Relaxed structures: NbMo2Si6

Biaxial strain was applied to NbMo2Si6 in the (001) plane. Positive strain is tensile. Indices refer to the conventional cell of the ordered crystal (C222). On the hexagonal axes of the simpler crystal in which Mo and Nb aren't told apart, (001) is of the type {0001}. The atoms and the rest of the lattice relaxed, so that the only stress is the imposed one.

NbMo2Si6 (C222), -2% biaxial strain in the (001) plane, relaxed in r2SCAN:
{"group": "C222", "cell": {"a": 4.589, "b": 7.893, "c": 6.598}, "sites": [["Mo", "4k", 0.25, 0.25, 0.6644], ["Nb", "2a", 0, 0, 0], ["Si", "4g", 0, 0.3375, 0], ["Si", "8l", 0.2424, 0.4182, 0.3347]]}

NbMo2Si6 (C222), -2% biaxial strain in the (001) plane, relaxed in PBEsol:
{"group": "C222", "cell": {"a": 4.575, "b": 7.871, "c": 6.589}, "sites": [["Mo", "4k", 0.25, 0.25, 0.6644], ["Nb", "2a", 0, 0, 0], ["Si", "4g", 0, 0.3372, 0], ["Si", "8l", 0.2431, 0.4182, 0.3346]]}

NbMo2Si6 (C222), -2% biaxial strain in the (001) plane, relaxed in r2SCAN+rVV10:
{"group": "C222", "cell": {"a": 4.582, "b": 7.879, "c": 6.59}, "sites": [["Mo", "4k", 0.25, 0.25, 0.6643], ["Nb", "2a", 0, 0, 0], ["Si", "4g", 0, 0.3375, 0], ["Si", "8l", 0.2424, 0.4182, 0.3346]]}

NbMo2Si6 (C222), -2% biaxial strain in the (001) plane, relaxed in HSE06:
{"group": "C222", "cell": {"a": 4.576, "b": 7.87, "c": 6.572}, "sites": [["Mo", "4k", 0.25, 0.25, 0.6645], ["Nb", "2a", 0, 0, 0], ["Si", "4g", 0, 0.3375, 0], ["Si", "8l", 0.2427, 0.418, 0.3347]]}

NbMo2Si6 (C222), -1% biaxial strain in the (001) plane, relaxed in r2SCAN:
{"group": "C222", "cell": {"a": 4.636, "b": 7.973, "c": 6.566}, "sites": [["Mo", "4k", 0.25, 0.25, 0.6646], ["Nb", "2a", 0, 0, 0], ["Si", "4g", 0, 0.3376, 0], ["Si", "8l", 0.2421, 0.4182, 0.3347]]}

NbMo2Si6 (C222), -1% biaxial strain in the (001) plane, relaxed in PBEsol:
{"group": "C222", "cell": {"a": 4.621, "b": 7.951, "c": 6.556}, "sites": [["Mo", "4k", 0.25, 0.25, 0.6646], ["Nb", "2a", 0, 0, 0], ["Si", "4g", 0, 0.3373, 0], ["Si", "8l", 0.2429, 0.4181, 0.3347]]}

NbMo2Si6 (C222), -1% biaxial strain in the (001) plane, relaxed in r2SCAN+rVV10:
{"group": "C222", "cell": {"a": 4.628, "b": 7.96, "c": 6.558}, "sites": [["Mo", "4k", 0.25, 0.25, 0.6645], ["Nb", "2a", 0, 0, 0], ["Si", "4g", 0, 0.3376, 0], ["Si", "8l", 0.2422, 0.4182, 0.3347]]}

NbMo2Si6 (C222), -1% biaxial strain in the (001) plane, relaxed in HSE06:
{"group": "C222", "cell": {"a": 4.622, "b": 7.95, "c": 6.54}, "sites": [["Mo", "4k", 0.25, 0.25, 0.6647], ["Nb", "2a", 0, 0, 0], ["Si", "4g", 0, 0.3376, 0], ["Si", "8l", 0.2425, 0.4179, 0.3348]]}

NbMo2Si6 (C222), +1% biaxial strain in the (001) plane, relaxed in r2SCAN:
{"group": "C222", "cell": {"a": 4.73, "b": 8.134, "c": 6.507}, "sites": [["Mo", "4k", 0.25, 0.25, 0.6651], ["Nb", "2a", 0, 0, 0], ["Si", "4g", 0, 0.3379, 0], ["Si", "8l", 0.2416, 0.418, 0.3349]]}

NbMo2Si6 (C222), +1% biaxial strain in the (001) plane, relaxed in PBEsol:
{"group": "C222", "cell": {"a": 4.715, "b": 8.112, "c": 6.496}, "sites": [["Mo", "4k", 0.25, 0.25, 0.6651], ["Nb", "2a", 0, 0, 0], ["Si", "4g", 0, 0.3374, 0], ["Si", "8l", 0.2425, 0.4179, 0.3349]]}

NbMo2Si6 (C222), +1% biaxial strain in the (001) plane, relaxed in r2SCAN+rVV10:
{"group": "C222", "cell": {"a": 4.722, "b": 8.121, "c": 6.499}, "sites": [["Mo", "4k", 0.25, 0.25, 0.6651], ["Nb", "2a", 0, 0, 0], ["Si", "4g", 0, 0.3378, 0], ["Si", "8l", 0.2417, 0.418, 0.3349]]}

NbMo2Si6 (C222), +1% biaxial strain in the (001) plane, relaxed in HSE06:
{"group": "C222", "cell": {"a": 4.716, "b": 8.111, "c": 6.482}, "sites": [["Mo", "4k", 0.25, 0.25, 0.6653], ["Nb", "2a", 0, 0, 0], ["Si", "4g", 0, 0.3377, 0], ["Si", "8l", 0.2422, 0.4176, 0.335]]}

NbMo2Si6 (C222), +2% biaxial strain in the (001) plane, relaxed in r2SCAN:
{"group": "C222", "cell": {"a": 4.777, "b": 8.215, "c": 6.48}, "sites": [["Mo", "4k", 0.25, 0.25, 0.6653], ["Nb", "2a", 0, 0, 0], ["Si", "4g", 0, 0.338, 0], ["Si", "8l", 0.2413, 0.4178, 0.3351]]}

NbMo2Si6 (C222), +2% biaxial strain in the (001) plane, relaxed in PBEsol:
{"group": "C222", "cell": {"a": 4.761, "b": 8.192, "c": 6.468}, "sites": [["Mo", "4k", 0.25, 0.25, 0.6654], ["Nb", "2a", 0, 0, 0], ["Si", "4g", 0, 0.3375, 0], ["Si", "8l", 0.2424, 0.4177, 0.335]]}

NbMo2Si6 (C222), +2% biaxial strain in the (001) plane, relaxed in r2SCAN+rVV10:
{"group": "C222", "cell": {"a": 4.769, "b": 8.201, "c": 6.472}, "sites": [["Mo", "4k", 0.25, 0.25, 0.6653], ["Nb", "2a", 0, 0, 0], ["Si", "4g", 0, 0.3379, 0], ["Si", "8l", 0.2414, 0.4179, 0.335]]}

NbMo2Si6 (C222), +2% biaxial strain in the (001) plane, relaxed in HSE06:
{"group": "C222", "cell": {"a": 4.762, "b": 8.191, "c": 6.455}, "sites": [["Mo", "4k", 0.25, 0.25, 0.6655], ["Nb", "2a", 0, 0, 0], ["Si", "4g", 0, 0.3379, 0], ["Si", "8l", 0.242, 0.4174, 0.3351]]}

NbMo2Si6 (C222), +2% biaxial strain in the (001) plane, other dimensions held, relaxed in r2SCAN:
{"group": "C222", "cell": {"a": 4.777, "b": 8.215, "c": 6.536}, "sites": [["Mo", "4k", 0.25, 0.25, 0.6651], ["Nb", "2a", 0, 0, 0], ["Si", "4g", 0, 0.3378, 0], ["Si", "8l", 0.2415, 0.4179, 0.3351]]}

NbMo2Si6 (C222), +2% biaxial strain in the (001) plane, other dimensions held, relaxed in PBEsol:
{"group": "C222", "cell": {"a": 4.761, "b": 8.192, "c": 6.525}, "sites": [["Mo", "4k", 0.25, 0.25, 0.6651], ["Nb", "2a", 0, 0, 0], ["Si", "4g", 0, 0.3374, 0], ["Si", "8l", 0.2426, 0.4178, 0.335]]}

NbMo2Si6 (C222), +2% biaxial strain in the (001) plane, other dimensions held, relaxed in r2SCAN+rVV10:
{"group": "C222", "cell": {"a": 4.769, "b": 8.201, "c": 6.528}, "sites": [["Mo", "4k", 0.25, 0.25, 0.6651], ["Nb", "2a", 0, 0, 0], ["Si", "4g", 0, 0.3378, 0], ["Si", "8l", 0.2416, 0.4179, 0.335]]}

NbMo2Si6 (C222), +2% biaxial strain in the (001) plane, other dimensions held, relaxed in HSE06:
{"group": "C222", "cell": {"a": 4.762, "b": 8.191, "c": 6.512}, "sites": [["Mo", "4k", 0.25, 0.25, 0.6653], ["Nb", "2a", 0, 0, 0], ["Si", "4g", 0, 0.3377, 0], ["Si", "8l", 0.2422, 0.4175, 0.3351]]}
